Tetragonal Re2CoB2 from first principles

Re2CoB2 was built from Re2FeB2 (P4/mbm; itself made from W2MnB2 by substitution) by replacing Fe by Co.

Method
We optimised the atoms and lattice with plane-wave r2SCAN in VASP, keeping the symmetry. For comparison we relaxed it with PBEsol (Quantum ESPRESSO) and the machine-learned potential SevenNet-0.

Computing times, on virtual CPUs of a shared Intel Xeon server
Method | k-points | One run
r2SCAN (VASP) | 6×6×9 | not given
PBEsol (Quantum ESPRESSO) | 6×6×9 | 2.5 min on 4 CPUs
r2SCAN+rVV10 (VASP) | 6×6×9 | not given
SevenNet-0 | n/a | under 1 s on 1 CPU
One run is the wall time to compute the 10-atom cell from scratch, at fixed geometry with those k-points, plus any analysis of its bands, orbitals and charges, which differs between methods.

The properties listed below are for a state with no moment on Co. The density of states is a broadened average over interpolated bands, and can be 20% or more from the value at the Fermi level itself.

Structure
The crystal is tetragonal (P4/mbm). Its primitive cell in extended XYZ format, in Å:
10
Lattice="5.401 0 0 0 5.401 0 0 0 3.391" pbc="T T T"
B 3.344 0.643 0
B 2.057 4.758 0
B 4.758 3.344 0
B 0.643 2.057 0
Co 2.7 2.7 0
Co 0 0 0
Re 3.668 4.433 1.696
Re 1.733 0.968 1.696
Re 0.968 3.668 1.696
Re 4.433 1.733 1.696

Properties
Method | Formation energy (eV/atom) | Volume per atom (Å³) | Density of states at E_F (states/eV per atom)
r2SCAN | −0.216 | 9.89 | 0.60
PBEsol | −0.298 | 9.78 | 0.63
SevenNet-0 | −0.191 | 10.19 | n/a

It has no band gap in r2SCAN, and the states at the Fermi level are mainly Re d and Co d.

Stability
At 0 K, SevenNet-0 finds it unstable against strain.